Relaxed structures: Pb3S2Se

Films of Pb3S2Se with (11-20) faces were cut to different thicknesses. Each has the bulk's composition, and bare surfaces. Indices refer to the conventional cell of the ordered crystal (P-3m1). On the cubic axes of the simpler crystal in which S and Se aren't told apart, (11-20) is of the type {110}. The in-plane lattice was held at the bulk's, and all atoms relaxed.

Pb3S2Se (P-3m1), relaxed in PBE (GPAW):
{"group": "P-3m1", "cell": {"a": 4.291, "c": 10.511}, "sites": [["Pb", "1b", 0, 0, 0.5], ["Pb", "2d", "1/3", "2/3", 0.8249], ["S", "2d", "1/3", "2/3", 0.3373], ["Se", "1a", 0, 0, 0]]}

The (11-20) surface of Pb3S2Se (P-3m1), 4.3 Å film, relaxed in PBE (GPAW):
12
Lattice="10.5112 0 0 0 7.4319 0 0 0 15.1483" pbc="T T F"
Pb 5.256 3.716 6.537
Pb 1.798 1.149 6.583
Pb 8.713 6.283 6.583
Se 0 3.716 6.672
S 6.976 1.274 6.914
S 3.535 6.158 6.914
S 3.535 2.442 8.234
S 6.976 4.99 8.234
Se 0 0 8.476
Pb 5.256 0 8.612
Pb 8.713 2.567 8.565
Pb 1.798 4.865 8.565

The (11-20) surface of Pb3S2Se (P-3m1), 6.4 Å film, relaxed in PBE (GPAW):
18
Lattice="10.5112 0 0 0 7.4319 0 0 0 17.2966" pbc="T T F"
Se 0 3.716 6.501
Pb 1.951 1.045 6.589
Pb 8.56 6.387 6.589
S 7.003 1.236 6.661
Pb 5.256 3.716 6.678
S 3.508 6.195 6.661
Se 0 0 8.648
Pb 5.256 0 8.648
S 3.577 2.472 8.648
Pb 8.849 2.595 8.648
Pb 1.662 4.837 8.648
S 6.935 4.96 8.648
S 7.003 1.236 10.635
Pb 5.256 3.716 10.619
S 3.508 6.195 10.635
Pb 1.951 1.045 10.707
Pb 8.56 6.387 10.707
Se 0 3.716 10.795

The (11-20) surface of Pb3S2Se (P-3m1), 8.6 Å film, relaxed in PBE (GPAW):
24
Lattice="10.5112 0 0 0 7.4319 0 0 0 19.4449" pbc="T T F"
Pb 1.848 1.173 6.466
Se 0 3.716 6.469
Pb 5.256 3.716 6.481
Pb 8.663 6.259 6.466
S 6.96 1.251 6.704
S 3.551 6.181 6.704
S 3.529 2.453 8.215
S 6.982 4.979 8.215
Se 0 0 8.33
Pb 8.728 2.542 8.395
Pb 1.783 4.89 8.395
Pb 5.256 0 8.472
Pb 5.256 3.716 10.973
Pb 1.783 1.174 11.05
Se 0 3.716 11.115
Pb 8.728 6.258 11.05
S 6.982 1.263 11.23
S 3.529 6.169 11.23
S 3.551 2.465 12.74
S 6.96 4.967 12.74
Se 0 0 12.976
Pb 5.256 0 12.963
Pb 8.663 2.543 12.979
Pb 1.848 4.888 12.979
